Relaxed structures: Al2B4N5As

Hydrostatic pressure was applied to Al2B4N5As. The atoms and the lattice relaxed at each pressure.

Al2B4N5As (P3m1), unstable to distortion according to a learned potential, relaxed in PBE+D3(BJ) (VASP):
{"group": "P3m1", "cell": {"a": 2.592, "c": 21.947}, "sites": [["Al", "1a", 0, 0, 0.0036], ["Al", "1a", 0, 0, 0.2228], ["As", "1b", "1/3", "2/3", 0.3698], ["B", "1a", 0, 0, 0.6815], ["B", "1b", "1/3", "2/3", 0.1177], ["B", "1b", "1/3", "2/3", 0.5312], ["B", "1b", "1/3", "2/3", 0.8325], ["N", "1b", "1/3", "2/3", 0.0512], ["N", "1b", "1/3", "2/3", 0.6814], ["N", "1c", "2/3", "1/3", 0.1448], ["N", "1c", "2/3", "1/3", 0.5313], ["N", "1c", "2/3", "1/3", 0.8323]]}

Al2B4N5As (P3m1), at 1.5 GPa, relaxed in PBE+D3(BJ) (VASP):
{"group": "P3m1", "cell": {"a": 2.586, "c": 21.291}, "sites": [["Al", "1a", 0, 0, 0.2254], ["Al", "1a", 0, 0, 0.9992], ["As", "1b", "1/3", "2/3", 0.373], ["B", "1a", 0, 0, 0.6819], ["B", "1b", "1/3", "2/3", 0.1171], ["B", "1b", "1/3", "2/3", 0.5333], ["B", "1b", "1/3", "2/3", 0.8308], ["N", "1b", "1/3", "2/3", 0.0486], ["N", "1b", "1/3", "2/3", 0.6818], ["N", "1c", "2/3", "1/3", 0.145], ["N", "1c", "2/3", "1/3", 0.5334], ["N", "1c", "2/3", "1/3", 0.8305]]}

Al2B4N5As (P3m1), at 3 GPa, relaxed in PBE+D3(BJ) (VASP):
{"group": "P3m1", "cell": {"a": 2.581, "c": 20.845}, "sites": [["Al", "1a", 0, 0, 0.2278], ["Al", "1a", 0, 0, 0.997], ["As", "1b", "1/3", "2/3", 0.3749], ["B", "1a", 0, 0, 0.6814], ["B", "1b", "1/3", "2/3", 0.1175], ["B", "1b", "1/3", "2/3", 0.534], ["B", "1b", "1/3", "2/3", 0.8293], ["N", "1b", "1/3", "2/3", 0.0475], ["N", "1b", "1/3", "2/3", 0.6813], ["N", "1c", "2/3", "1/3", 0.1459], ["N", "1c", "2/3", "1/3", 0.5342], ["N", "1c", "2/3", "1/3", 0.829]]}

Al2B4N5As (P3m1), at 6 GPa, relaxed in PBE+D3(BJ) (VASP):
{"group": "P3m1", "cell": {"a": 2.572, "c": 20.188}, "sites": [["Al", "1a", 0, 0, 0.2316], ["Al", "1a", 0, 0, 0.9935], ["As", "1b", "1/3", "2/3", 0.3773], ["B", "1a", 0, 0, 0.6809], ["B", "1b", "1/3", "2/3", 0.118], ["B", "1b", "1/3", "2/3", 0.5349], ["B", "1b", "1/3", "2/3", 0.8274], ["N", "1b", "1/3", "2/3", 0.0459], ["N", "1b", "1/3", "2/3", 0.6809], ["N", "1c", "2/3", "1/3", 0.1473], ["N", "1c", "2/3", "1/3", 0.5352], ["N", "1c", "2/3", "1/3", 0.8271]]}
